Monoclinic Ba2MnV2O9 from first principles

The starting structure is that of Ba2V3O9 (P21), with the V on one of its sites replaced by Mn.

VASP relaxed the atoms and the lattice in PBE+U, with PBE PAW potentials (O, V_pv, Mn_pv, Ba_sv_GW), a 520 eV cutoff, Gaussian smearing of 0.05 eV, U = 3.25 eV on V d, U = 3.9 eV on Mn d and 3×4×3 k-points along the computed cell's own vectors. r2SCAN was run once at that geometry, with no U, from the same starting spins. The spins are collinear and spin–orbit coupling is left out, so no moment has an orbital part. An atom's moment is the part within a sphere round it, so the atoms' moments needn't add up to the cell's. In a test, such moments on V to Ni lay typically 0.2 to 0.4 μB from measured ordered moments. In a test, a search of spin orders like the one below ended with antiparallel spins for three in four known antiferromagnets, and with parallel ones for seven in eight ferromagnets.

Computing times, on virtual CPUs of a shared server
Method | k-points | Work | Runs | Total CPU time
PBE+U (VASP) | 3×4×3 | 1 cell of 28 atoms, relaxed | 3 | 3.3 h
r2SCAN (VASP) | 3×4×3 | 1 cell of 28 atoms, fixed geometry | 1 | 2.7 h
A total includes any relaxation, mostly from another method's geometry, and further runs for band edges, spin states, other properties or references, whose cells and meshes can differ.

The PBE+U formation energy is against the pure elements, each relaxed by the same method but with no U on V or Mn. It includes the fitted corrections of Wang et al. (2021) that the Materials Project uses: −0.687 eV for each O, −1.700 eV for each V and −1.668 eV for each Mn. In a test on known compounds, such values lay typically 0.05 eV per atom from measured enthalpies, and over 0.18 in one case of ten. It doesn't show whether the crystal is stable against other compounds.

The crystal is monoclinic, P21 (No. 4), with a = 8.727 Å, b = 5.845 Å, c = 9.453 Å, β = 115.6°. These and the sites are of the conventional cell, and the computed one has 28 atoms.

Element | Site | Position | Spin moment in PBE+U (μB) | Spin moment in r2SCAN (μB)
O | 2a | 0.3365, 0.2474, 0.4056 | −0.06 | −0.02
O | 2a | 0.0177, 0.0115, 0.2022 | −0.01 | 0.00
O | 2a | 0.0207, 0.4753, 0.1634 | 0.00 | 0.00
O | 2a | 0.6495, 0.2454, 0.5835 | −0.01 | 0.09
O | 2a | 0.4548, 0.0001, 0.6851 | −0.04 | −0.02
O | 2a | 0.6495, 0.2625, 0.1164 | −0.01 | 0.00
O | 2a | 0.0144, 0.3170, 0.4299 | 0.00 | 0.00
O | 2a | 0.4539, 0.4917, 0.6879 | −0.04 | −0.02
O | 2a | 0.3063, 0.2462, 0.0545 | 0.00 | 0.01
V | 2a | 0.5106, 0.2476, 0.1986 | 0.03 | 0.02
V | 2a | 0.0975, 0.2610, 0.3011 | 0.01 | 0.01
Mn | 2a | 0.4998, 0.4959, 0.5011 | 3.09 | 2.86
Ba | 2a | 0.2230, 0.7532, 0.0987 | 0.00 | 0.00
Ba | 2a | 0.1858, 0.2161, 0.7332 | 0.00 | 0.00

Property | Method and value
Net spin moment of the 28-atom cell | PBE+U gives 6.00 μB, r2SCAN gives 5.99 μB
Formation energy | PBE+U gives −2.684 eV/atom
Volume | PBE+U gives 15.54 Å³ per atom

In PBE+U the state given has parallel spins, and a gap at the computed k-points. Its spins started with sizes of 3 μB on V and 5 μB on Mn. The crystal was first relaxed from a start with parallel spins, and one other pattern of signs was then tried at that geometry. The first state is the one given. The other had antiparallel spins that cancel, and lay 17 meV per atom of Mn above it. An order that wasn't tried may lie lower. The relaxation kept the symmetry of the atoms and their starting spins. Any distortions of under 0.02 Å were then averaged out.